Crystal record: La4PdPt3Ge4N4 (I-42m)

This crystal was derived from LaPdGeN (P4/nmm) by replacing 75% of the Pd by Pt in an ordered pattern.

Structure relaxed by PBEsol in the program VASP. Relaxed separately: the machine-learned potential PET-OMat-S.

Computing times, on virtual CPUs of a shared Intel Xeon server
Method | k-points | One run
PBEsol (VASP) | 6×6×6 | not given
PET-OMat-S | n/a | under 1 s on 1 CPU
PBEsol+DMFT (w2dynamics) | 6×6×6 | 11 min on 8 CPUs
One run is the wall time to compute the 16-atom cell from scratch, at fixed geometry with those k-points, plus any analysis of its bands, orbitals and charges, which differs between methods. DMFT's k-points and times are for primitive cells, which can have fewer atoms, and one run covers its bands and all the iterations of its loop.

The density of states is a broadened average over interpolated bands, and can be 20% or more from the value at the Fermi level itself. The k-mesh alone can make changes of about 3% in the density of states, so its trend here is hardly resolved.

The crystal is tetragonal, I-42m (No. 121), with a = 5.591 Å, c = 17.591 Å. Its sites are N 8i (0.254, 0.254, 0.3089); Ge 8i (0.248, 0.248, 0.4155); Pt 4c (0, 1/2, 0), 2a (0, 0, 0); Pd 2b (0, 0, 1/2); La 8i (0.249, 0.249, 0.1758).

Property | Method and value
Formation energy (eV/atom) | PBEsol gives −1.020, PET-OMat-S gives −0.971
Volume per atom (Å³) | PBEsol gives 17.18, PET-OMat-S gives 17.84
Bulk modulus (GPa) | PET-OMat-S gives 123
Density of states within 0.4 eV of E_F (states/eV per atom) | PBEsol gives 0.36

It has no band gap in PBEsol. Dynamical mean-field theory (PBEsol+DMFT in w2dynamics; U = 5.2 eV and J = 0.7 eV on Pd d; a static U of 6 eV on N p; no 4f states) describes the paramagnet at 600 K. Such results depend on U and J, and some true Mott insulators stay metals. The paramagnet is a Fermi liquid. It has a mass enhancement of 1.0 and no large unscreened d moment.

At 0 K, PET-OMat-S finds no imaginary vibration in a supercell of 64 atoms. Its PBEsol energy of mixing from LaPdGeN and LaPtGeN in the P4/nmm structure is −4 meV/atom.